Relaxed structures: Hf2NbN3

Films of Hf2NbN3 with (001) faces were cut to different thicknesses. Each has the bulk's composition, and bare surfaces. Indices refer to the conventional cell of the ordered crystal (Immm). On the cubic axes of the simpler crystal in which Nb and Hf aren't told apart, (001) is of the type {110}. The in-plane lattice was held at the bulk's, and all atoms relaxed.

The (001) surface of Hf2NbN3 (Immm), 4.7 Å film, relaxed in PBEsol (GPAW):
6
Lattice="3.1607 0 0 0 4.4493 0 0 0 16.271" pbc="T T F"
N 0 2.225 6.638
Hf 0 0 6.663
N 1.58 0 8.135
Nb 1.58 2.225 8.135
Hf 0 0 9.608
N 0 2.225 9.633

The (001) surface of Hf2NbN3 (Immm), 9.5 Å film, relaxed in PBEsol (GPAW):
12
Lattice="3.1607 0 0 0 4.4493 0 0 0 21.0175" pbc="T T F"
N 0 2.225 6.614
Hf 0 0 6.67
N 1.58 0 8.104
Nb 1.58 2.225 8.063
Hf 0 0 9.671
N 0 2.225 9.743
N 1.58 0 11.274
Hf 1.58 2.225 11.346
N 0 2.225 12.913
Nb 0 0 12.955
Hf 1.58 2.225 14.348
N 1.58 0 14.403

The (001) surface of Hf2NbN3 (Immm), 14.2 Å film, relaxed in PBEsol (GPAW):
18
Lattice="3.1607 0 0 0 4.4493 0 0 0 25.764" pbc="T T F"
Hf 0 0 6.643
N 0 2.225 6.598
N 1.58 0 8.089
Nb 1.58 2.225 8.076
Hf 0 0 9.65
N 0 2.225 9.742
N 1.58 0 11.255
Hf 1.58 2.225 11.334
Nb 0 0 12.882
N 0 2.225 12.882
Hf 1.58 2.225 14.43
N 1.58 0 14.509
N 0 2.225 16.022
Hf 0 0 16.114
N 1.58 0 17.675
Nb 1.58 2.225 17.688
Hf 0 0 19.121
N 0 2.225 19.166

The (001) surface of Hf2NbN3 (Immm), 19.0 Å film, relaxed in PBEsol (GPAW):
24
Lattice="3.1607 0 0 0 4.4493 0 0 0 30.5106" pbc="T T F"
Hf 0 0 6.637
N 0 2.225 6.6
N 1.58 0 8.084
Nb 1.58 2.225 8.071
Hf 0 0 9.644
N 0 2.225 9.734
N 1.58 0 11.25
Hf 1.58 2.225 11.325
Nb 0 0 12.893
N 0 2.225 12.873
Hf 1.58 2.225 14.414
N 1.58 0 14.507
N 0 2.225 16.004
Hf 0 0 16.096
N 1.58 0 17.638
Nb 1.58 2.225 17.618
Hf 0 0 19.186
N 0 2.225 19.261
N 1.58 0 20.777
Hf 1.58 2.225 20.866
Nb 0 0 22.44
N 0 2.225 22.427
N 1.58 0 23.91
Hf 1.58 2.225 23.873
